Relaxed structures: Ru

In pure Ru, every Ru atom was replaced by Co, Rh or Pt. Each began in the structure of Ru, and the atoms and the lattice relaxed within its symmetry.

Ru (P63/mmc), relaxed in vdW-DF-cx (Quantum ESPRESSO):
{"group": "P6_3/mmc", "cell": {"a": 2.696, "c": 4.249}, "sites": [["Ru", "2c", "1/3", "2/3", 0.25]]}

Ru (P63/mmc), relaxed in SCAN+rVV10 (VASP):
{"group": "P6_3/mmc", "cell": {"a": 2.694, "c": 4.235}, "sites": [["Ru", "2c", "1/3", "2/3", 0.25]]}

Rh (P63/mmc), relaxed in r2SCAN+rVV10 (VASP):
{"group": "P6_3/mmc", "cell": {"a": 2.698, "c": 4.343}, "sites": [["Rh", "2c", "1/3", "2/3", 0.25]]}

Rh (P63/mmc), relaxed in SCAN+rVV10 (VASP):
{"group": "P6_3/mmc", "cell": {"a": 2.693, "c": 4.31}, "sites": [["Rh", "2c", "1/3", "2/3", 0.25]]}

Rh (P63/mmc), relaxed in HSE06 (VASP):
{"group": "P6_3/mmc", "cell": {"a": 2.695, "c": 4.305}, "sites": [["Rh", "2c", "1/3", "2/3", 0.25]]}

Pt (P63/mmc), relaxed in vdW-DF-cx (Quantum ESPRESSO):
{"group": "P6_3/mmc", "cell": {"a": 2.73, "c": 4.697}, "sites": [["Pt", "2c", "1/3", "2/3", 0.25]]}

Pt (P63/mmc), relaxed in r2SCAN+rVV10 (VASP):
{"group": "P6_3/mmc", "cell": {"a": 2.732, "c": 4.746}, "sites": [["Pt", "2c", "1/3", "2/3", 0.25]]}

Pt (P63/mmc), relaxed in SCAN+rVV10 (VASP):
{"group": "P6_3/mmc", "cell": {"a": 2.689, "c": 4.745}, "sites": [["Pt", "2c", "1/3", "2/3", 0.25]]}
